Relaxed structures: Ga3BP4

In Ga3BP4, one Ga atom in 12 (site 2 of 2) was replaced by Zn or Hg. All runs used one cell of 32 atoms, in which the atoms and the lattice relaxed.

Ga3BP4 (P-4m2), relaxed in GAM (VASP):
{"group": "P-4m2", "cell": {"a": 3.689, "c": 10.748}, "sites": [["B", "1c", 0.5, 0.5, 0.5], ["Ga", "1b", 0.5, 0.5, 0], ["Ga", "2e", 0, 0, 0.2666], ["P", "2g", 0, 0.5, 0.1335], ["P", "2g", 0, 0.5, 0.5978]]}

Zn substituting for Ga (site 2 of 2) in Ga3BP4 (P-4m2), 1 in 12, relaxed in r2SCAN (our DFT code):
{"group": "I-4m2", "cell": {"a": 7.294, "c": 21.473}, "sites": [["B", "2c", 0, 0.5, 0.25], ["B", "2d", 0, 0.5, 0.75], ["B", "4e", 0, 0, 0.2492], ["Ga", "2b", 0, 0, 0.5], ["Ga", "4f", 0, 0.5, 0.5009], ["Ga", "16j", 0.2488, 0.2508, 0.6325], ["P", "8i", 0, 0.2477, 0.9328], ["P", "8i", 0, 0.2484, 0.7008], ["P", "8i", 0, 0.2505, 0.4338], ["P", "8i", 0, 0.2509, 0.1999], ["Zn", "2a", 0, 0, 0]]}

Zn substituting for Ga (site 2 of 2) in Ga3BP4 (P-4m2), 1 in 12, relaxed in PBEsol (our DFT code):
{"group": "I-4m2", "cell": {"a": 7.262, "c": 21.42}, "sites": [["B", "2c", 0, 0.5, 0.25], ["B", "2d", 0, 0.5, 0.75], ["B", "4e", 0, 0, 0.2492], ["Ga", "2b", 0, 0, 0.5], ["Ga", "4f", 0, 0.5, 0.5011], ["Ga", "16j", 0.2487, 0.2508, 0.6329], ["P", "8i", 0, 0.2467, 0.9328], ["P", "8i", 0, 0.2485, 0.7015], ["P", "8i", 0, 0.2507, 0.4336], ["P", "8i", 0, 0.2509, 0.2005], ["Zn", "2a", 0, 0, 0]]}

Zn substituting for Ga (site 2 of 2) in Ga3BP4 (P-4m2), 1 in 12, relaxed in GAM (VASP):
{"group": "I-4m2", "cell": {"a": 7.336, "c": 21.666}, "sites": [["B", "2c", 0, 0.5, 0.25], ["B", "2d", 0, 0.5, 0.75], ["B", "4e", 0, 0, 0.2492], ["Ga", "2b", 0, 0, 0.5], ["Ga", "4f", 0, 0.5, 0.5009], ["Ga", "16j", 0.2487, 0.2507, 0.6331], ["P", "8i", 0, 0.2485, 0.7019], ["P", "8i", 0, 0.2485, 0.9323], ["P", "8i", 0, 0.2504, 0.4335], ["P", "8i", 0, 0.2508, 0.2009], ["Zn", "2a", 0, 0, 0]]}

Hg substituting for Ga (site 2 of 2) in Ga3BP4 (P-4m2), 1 in 12, spin-polarized, relaxed in r2SCAN (our DFT code):
{"group": "I-4m2", "cell": {"a": 7.323, "c": 21.632}, "sites": [["B", "2c", 0, 0.5, 0.25], ["B", "2d", 0, 0.5, 0.75], ["B", "4e", 0, 0, 0.2476], ["Ga", "2b", 0, 0, 0.5], ["Ga", "4f", 0, 0.5, 0.5001], ["Ga", "16j", 0.2462, 0.2467, 0.366], ["Hg", "2a", 0, 0, 0], ["P", "8i", 0, 0.2449, 0.7022], ["P", "8i", 0, 0.2498, 0.434], ["P", "8i", 0, 0.2522, 0.1993], ["P", "8i", 0, 0.2621, 0.9281]]}

Hg substituting for Ga (site 2 of 2) in Ga3BP4 (P-4m2), 1 in 12, spin-polarized, relaxed in PBEsol (our DFT code):
{"group": "I-4m2", "cell": {"a": 7.289, "c": 21.58}, "sites": [["B", "2c", 0, 0.5, 0.25], ["B", "2d", 0, 0.5, 0.75], ["B", "4e", 0, 0, 0.2474], ["Ga", "2b", 0, 0, 0.5], ["Ga", "4f", 0, 0.5, 0.5001], ["Ga", "16j", 0.2462, 0.2465, 0.3657], ["Hg", "2a", 0, 0, 0], ["P", "8i", 0, 0.2451, 0.7029], ["P", "8i", 0, 0.2497, 0.4338], ["P", "8i", 0, 0.2522, 0.2], ["P", "8i", 0, 0.2613, 0.9282]]}

Hg substituting for Ga (site 2 of 2) in Ga3BP4 (P-4m2), 1 in 12, spin-polarized, relaxed in GAM (VASP):
{"group": "I-4m2", "cell": {"a": 7.367, "c": 21.822}, "sites": [["B", "2c", 0, 0.5, 0.25], ["B", "2d", 0, 0.5, 0.75], ["B", "4e", 0, 0, 0.2478], ["Ga", "2b", 0, 0, 0.5], ["Ga", "4f", 0, 0.5, 0.5], ["Ga", "16j", 0.2465, 0.2468, 0.6345], ["Hg", "2a", 0, 0, 0], ["P", "8i", 0, 0.2455, 0.7032], ["P", "8i", 0, 0.2497, 0.4336], ["P", "8i", 0, 0.2519, 0.2005], ["P", "8i", 0, 0.2624, 0.928]]}
